Relaxed structures: In3AlO6

In In3AlO6, a fraction x of the In atoms was replaced by Ga. Every composition used one cell of 20 atoms with 6 of these sites, and the atoms and the lattice relaxed.

In3AlO6 (R-3), relaxed in HSE06 (our DFT code):
{"group": "R-3", "cell": {"a": 8.835, "c": 10.446}, "sites": [["Al", "3a", 0, 0, 0], ["Al", "3b", 0, 0, 0.5], ["In", "18f", 0.0422, 0.2669, 0.2067], ["O", "18f", 0.0253, 0.1986, 0.4031], ["O", "18f", 0.0265, 0.1829, 0.8873]]}

In3AlO6 (R-3), relaxed in r2SCAN+D3(BJ) (our DFT code):
{"group": "R-3", "cell": {"a": 8.829, "c": 10.425}, "sites": [["Al", "3a", 0, 0, 0], ["Al", "3b", 0, 0, 0.5], ["In", "18f", 0.0423, 0.2671, 0.2064], ["O", "18f", 0.0241, 0.1975, 0.4029], ["O", "18f", 0.0265, 0.183, 0.8879]]}

In3AlO6 (R-3), relaxed in TM (VASP):
{"group": "R-3", "cell": {"a": 8.883, "c": 10.501}, "sites": [["Al", "3a", 0, 0, 0], ["Al", "3b", 0, 0, 0.5], ["In", "18f", 0.0426, 0.2674, 0.2063], ["O", "18f", 0.0231, 0.1962, 0.403], ["O", "18f", 0.0268, 0.1829, 0.8887]]}

In3AlO6 (R-3), relaxed in PBE0 (our DFT code):
{"group": "R-3", "cell": {"a": 8.834, "c": 10.443}, "sites": [["Al", "3a", 0, 0, 0], ["Al", "3b", 0, 0, 0.5], ["In", "18f", 0.0421, 0.2669, 0.2067], ["O", "18f", 0.0252, 0.1986, 0.4031], ["O", "18f", 0.0265, 0.1829, 0.8873]]}

In5GaAl2O12 (P1), relaxed in PBEsol (our DFT code):
20
Lattice="4.3596 2.5062 3.4516 -4.378 2.5324 3.4556 0.0136 -5.0782 3.4824" pbc="T T T"
Al 0.025 -5.04 3.503
O -0.665 1.461 4.065
O -0.955 -1.445 4.217
O 1.631 -0.209 4.189
O -3.814 1.137 4.606
O 0.843 -3.844 4.737
O 2.902 2.8 4.682
In 2.2 -2.233 4.775
In -3.001 -0.863 4.769
In 0.801 3.031 4.759
Al -0.02 -0.047 5.162
In 3.029 0.809 5.61
In -2.228 2.205 5.58
Ga -0.784 -3.075 5.667
O 3.819 -1.19 5.744
O -0.918 3.868 5.739
O -2.763 -2.727 5.839
O 0.557 -1.578 6.2
O -1.637 0.191 6.17
O 0.945 1.293 6.171

In5GaAl2O12 (P1), relaxed in r2SCAN (our DFT code):
20
Lattice="4.3601 2.5065 3.4408 -4.3771 2.5314 3.4441 0.013 -5.0755 3.4697" pbc="T T T"
Al 0.023 -5.036 3.492
O -0.663 1.457 4.044
O -0.953 -1.443 4.202
O 1.627 -0.208 4.172
O -3.813 1.14 4.591
O 0.839 -3.839 4.719
O 2.902 2.798 4.664
In 0.803 3.029 4.749
In 2.197 -2.231 4.763
In -2.998 -0.86 4.757
Al -0.019 -0.048 5.146
Ga -0.785 -3.072 5.643
In 3.028 0.807 5.587
In -2.224 2.205 5.555
O 3.82 -1.19 5.724
O -0.916 3.867 5.722
O -2.762 -2.723 5.821
O 0.559 -1.571 6.183
O -1.632 0.192 6.151
O 0.943 1.292 6.152

InGa2AlO6 (P1), relaxed in PBEsol (our DFT code):
20
Lattice="4.2412 2.4384 3.3851 -4.2615 2.4577 3.3969 0.0065 -4.8229 3.3379" pbc="T T T"
O 1.537 -0.233 4.006
O -1.061 -1.163 4.121
O -0.662 1.569 4.175
O 0.974 -3.66 4.497
O 2.735 2.637 4.473
Ga 2.198 -2.133 4.601
Ga -2.964 -0.755 4.596
O -3.545 1.111 4.581
Ga 0.723 2.978 4.657
Al -0.02 0.064 5.123
O -2.858 -2.576 5.449
O 3.695 -1.111 5.442
In -0.765 -2.873 5.478
In 2.91 0.802 5.472
Ga -2.16 2.132 5.539
O -0.932 3.664 5.607
O 0.75 -1.393 6.108
O -1.621 0.226 6.146
O 0.913 1.434 6.098
Al 0.003 4.869 6.754

InGa2AlO6 (P1), relaxed in r2SCAN (our DFT code):
20
Lattice="4.2391 2.4387 3.3754 -4.2557 2.4538 3.3854 0.0048 -4.8144 3.3237" pbc="T T T"
O 1.53 -0.225 3.986
O -1.063 -1.154 4.105
O -0.664 1.569 4.161
O 0.973 -3.65 4.476
O 2.739 2.638 4.461
Ga 2.197 -2.131 4.589
Ga -2.966 -0.756 4.574
O -3.537 1.107 4.566
Ga 0.725 2.976 4.645
Al -0.022 0.068 5.103
O -2.858 -2.57 5.426
O 3.688 -1.108 5.424
In 2.907 0.803 5.448
In -0.766 -2.863 5.454
Ga -2.152 2.127 5.52
O -0.925 3.657 5.595
O 0.748 -1.386 6.088
O -1.606 0.233 6.136
O 0.915 1.434 6.075
Al 0.009 4.866 6.732

InGa2AlO6 (P1), relaxed in r2SCAN+D3(BJ) (our DFT code):
20
Lattice="4.2275 2.4328 3.3626 -4.2429 2.4485 3.3707 0.0059 -4.8069 3.3128" pbc="T T T"
O 1.527 -0.222 3.968
O -1.053 -1.155 4.086
O -0.665 1.564 4.145
O 2.729 2.631 4.442
O 0.972 -3.647 4.46
O -3.527 1.104 4.546
Ga 2.191 -2.128 4.577
Ga -2.951 -0.753 4.565
Ga 0.725 2.967 4.63
Al -0.02 0.066 5.084
In -0.762 -2.859 5.432
O -2.847 -2.566 5.405
O 3.679 -1.108 5.404
In 2.899 0.798 5.425
Ga -2.146 2.124 5.493
O -0.922 3.65 5.572
O 0.753 -1.386 6.065
O -1.607 0.22 6.11
O 0.909 1.43 6.056
Al 0.009 4.855 6.705

InGa2AlO6 (P1), relaxed in PBE0 (our DFT code):
20
Lattice="4.2347 2.4341 3.3724 -4.2544 2.4501 3.3856 0.0041 -4.8052 3.3217" pbc="T T T"
O 1.53 -0.23 3.987
O -1.069 -1.155 4.103
O -0.661 1.567 4.155
O 0.97 -3.64 4.477
O 2.739 2.633 4.463
Ga 2.196 -2.126 4.583
Ga -2.968 -0.756 4.568
O -3.537 1.105 4.568
Ga 0.72 2.971 4.642
Al -0.024 0.068 5.1
O -2.858 -2.563 5.425
O 3.682 -1.103 5.42
In 2.903 0.802 5.446
In -0.768 -2.857 5.452
Ga -2.151 2.122 5.52
O -0.927 3.651 5.591
O 0.738 -1.385 6.087
O -1.604 0.241 6.132
O 0.917 1.432 6.068
Al 0.006 4.859 6.731

InGa5Al2O12 (P1), relaxed in PBEsol (our DFT code):
20
Lattice="4.2438 2.4653 3.3645 -4.1666 2.3793 3.3298 -0.036 -4.7698 3.2924" pbc="T T T"
O -0.996 -1.166 3.946
O 1.611 -0.131 3.968
O -0.641 1.558 4.121
O 0.949 -3.634 4.428
Ga -2.916 -0.763 4.525
O -3.531 1.039 4.536
O 2.751 2.532 4.528
Ga 2.181 -2.044 4.57
Ga 0.787 2.922 4.595
Al 0.035 0.052 5.024
O -2.846 -2.553 5.326
In -0.776 -2.851 5.376
Ga -2.099 2.105 5.441
O 3.58 -0.938 5.484
Ga 2.907 0.852 5.451
O -0.829 3.655 5.508
O 0.774 -1.422 5.994
O -1.559 0.167 6.047
O 1.013 1.36 6.019
Al 0.073 4.816 6.682

Ga3AlO6 (R-3), relaxed in HSE06 (our DFT code):
{"group": "R-3", "cell": {"a": 8.239, "c": 9.795}, "sites": [["Al", "3a", 0, 0, 0], ["Al", "3b", 0, 0, 0.5], ["Ga", "18f", 0.0426, 0.2667, 0.2087], ["O", "18f", 0.021, 0.1867, 0.8788], ["O", "18f", 0.0219, 0.2053, 0.3984]]}

Ga3AlO6 (R-3), relaxed in PBEsol (our DFT code):
{"group": "R-3", "cell": {"a": 8.259, "c": 9.842}, "sites": [["Al", "3a", 0, 0, 0], ["Al", "3b", 0, 0, 0.5], ["Ga", "18f", 0.0426, 0.2665, 0.209], ["O", "18f", 0.0213, 0.1868, 0.8788], ["O", "18f", 0.0215, 0.2053, 0.3985]]}

Ga3AlO6 (R-3), relaxed in r2SCAN+D3(BJ) (our DFT code):
{"group": "R-3", "cell": {"a": 8.226, "c": 9.761}, "sites": [["Al", "3a", 0, 0, 0], ["Al", "3b", 0, 0, 0.5], ["Ga", "18f", 0.0424, 0.2667, 0.2083], ["O", "18f", 0.0207, 0.2047, 0.3981], ["O", "18f", 0.0211, 0.1867, 0.8789]]}

Ga3AlO6 (R-3), relaxed in PBE0 (our DFT code):
{"group": "R-3", "cell": {"a": 8.238, "c": 9.793}, "sites": [["Al", "3a", 0, 0, 0], ["Al", "3b", 0, 0, 0.5], ["Ga", "18f", 0.0425, 0.2666, 0.2087], ["O", "18f", 0.021, 0.1867, 0.8788], ["O", "18f", 0.0219, 0.2053, 0.3984]]}
